Trigonal Mn3FeCr2O8 from first principles

The starting structure is that of Mn5CrO8 (C2/m), with Cr replaced by Fe, and the Mn on one of its sites replaced by Cr.

VASP relaxed the atoms and the lattice in PBE+U, with PBE PAW potentials (O, Cr_pv, Mn_pv, Fe_pv), a 520 eV cutoff, Gaussian smearing of 0.05 eV, U = 3.7 eV on Cr d, U = 3.9 eV on Mn d, U = 5.3 eV on Fe d and 5×5×5 k-points along the computed cell's own vectors. r2SCAN was run once at that geometry, with no U, from the same starting spins. Its potential for Cr has the 3p shell in the core. The spins are collinear and spin–orbit coupling is left out, so no moment has an orbital part. An atom's moment is the part within a sphere round it, so the atoms' moments needn't add up to the cell's. In a test, such moments on V to Ni lay typically 0.2 to 0.4 μB from measured ordered moments. In a test, a search of spin orders like the one below ended with antiparallel spins for three in four known antiferromagnets, and with parallel ones for seven in eight ferromagnets.

Computing times, on virtual CPUs of a shared Intel Xeon server
Method | k-points | Work | Runs | Total CPU time
PBE+U (VASP) | 5×5×5 | 1 cell of 14 atoms, relaxed | 7 | 2.1 h
r2SCAN (VASP) | 5×5×5 | 1 cell of 14 atoms, fixed geometry | 1 | 51 min
A total includes any relaxation, mostly from another method's geometry, and further runs for band edges, spin states, other properties or references, whose cells and meshes can differ.

The PBE+U formation energy is against the pure elements, each relaxed by the same method but with no U on Cr, Mn or Fe. It includes the fitted corrections of Wang et al. (2021) that the Materials Project uses: −0.687 eV for each O, −1.999 eV for each Cr, −1.668 eV for each Mn and −2.256 eV for each Fe. In a test on known compounds, such values lay typically 0.05 eV per atom from measured enthalpies, and over 0.18 in one case of ten. It doesn't show whether the crystal is stable against other compounds.

The crystal is trigonal, R-3m (No. 166, hexagonal axes), with a = 6.135 Å, c = 14.898 Å. These and the sites are of the conventional cell, and the computed one has 14 atoms.

Element | Site | Position | Spin moment in PBE+U (μB) | Spin moment in r2SCAN (μB)
O | 18h | 0.1681, 0.3362, 0.0818 | −0.01 | 0.06
O | 6c | 0, 0, 0.2499 | −0.02 | 0.04
Cr | 6c | 0, 0, 0.3746 | 2.52 | 2.45
Mn | 9d | 0, 1/2, 1/2 | 4.53 | 4.39
Fe | 3a | 0, 0, 0 | 3.72 | 3.65

Property | Method and value
Net spin moment of the 14-atom cell | PBE+U gives 23.00 μB, r2SCAN gives 23.00 μB
Formation energy | PBE+U gives −1.906 eV/atom
Volume | PBE+U gives 11.56 Å³ per atom

In PBE+U the state given has parallel spins, and a gap at the computed k-points. Its spins started with sizes of 4 μB on Cr, 5 μB on Mn and 5 μB on Fe. The crystal was first relaxed from a start with parallel spins, and two other patterns of signs were then tried at that geometry. The first state is the one given. The nearest other had antiparallel spins that don't cancel, with a net moment of 1.00 μB for this cell, and lay 7 meV per atom of Cr, Fe or Mn above it. So small a difference leaves the true order open. The relaxation kept the symmetry of the atoms and their starting spins. Any distortions of under 0.02 Å were then averaged out. The crystal started in the space group C2/m and ended in R-3m.